Crystal record: RbInI2 (C2/c)

RbInI2 was derived from CsInBr2 (C2/c) by replacing Br by I, then replacing Cs by Rb.

r2SCAN: meta-GGA DFT (our DFT code), gave the structure
HSE06: hybrid DFT (our DFT code), at the r2SCAN geometry
PBEsol: plane-wave DFT (our DFT code), relaxed for itself

Computing times, on virtual CPUs of a shared AMD EPYC server
Method | k-points | One run
r2SCAN (our DFT code) | 4×4×3 | 78 s on 1 CPU
PBEsol (our DFT code) | 4×4×3 | 46 s on 1 CPU
TASK (VASP) | 4×4×3 | not given
DSH (VASP) | 2×2×2 | not given
HSE06 (our DFT code) | 2×2×2 | 54 s on 1 CPU
One run is the wall time to compute the 8-atom cell from scratch, at fixed geometry with those k-points, plus any analysis of its bands, orbitals and charges, which differs between methods. One run of DSH (VASP) leaves out the run for its permittivity.

Spin-orbit coupling is left out of the properties listed below, though the crystal holds I. The formation energy's elemental references include the I2 molecule.

Band gap (eV): r2SCAN gives 2.42, HSE06 gives 2.78, PBEsol gives 2.02
Formation energy (eV/atom): r2SCAN gives −1.230, PBEsol gives −1.083
Volume per atom (Å³): r2SCAN gives 47.16, PBEsol gives 43.96
Bulk modulus (GPa): PBEsol gives 13
Harmonic-mean hole mass (m_e): r2SCAN gives 0.53, PBEsol gives 0.48
Long-wavelength refractive index: r2SCAN gives 2.01, PBEsol gives 2.20

In r2SCAN the gap is direct; the valence edge is mainly I p and In s; the conduction edge is mainly In p. TASK in the program VASP disagrees on the band gap, giving 3.62 eV. The hybrid DSH in the program VASP disagrees on the band gap, giving 3.57 eV.

At 0 K, r2SCAN finds a vibration that is very soft or unstable. Local-orbital LDA in the program CP2K relaxes the crystal into a higher symmetry, or very nearly so.

data_RbInI2
_symmetry_space_group_name_H-M 'C2/c'
_symmetry_Int_Tables_number 15
_cell_length_a 10.414
_cell_length_b 10.096
_cell_length_c 8.74
_cell_angle_alpha 90
_cell_angle_beta 124.8
_cell_angle_gamma 90
loop_
_atom_site_label
_atom_site_fract_x
_atom_site_fract_y
_atom_site_fract_z
I1 0.277 0.0991 0.2593
In1 0 0.3719 0.25
Rb1 0 0.1273 0.75

Rb has 6 I at 3.64 to 3.68 Å; In has 6 I at 3.30 to 3.96 Å.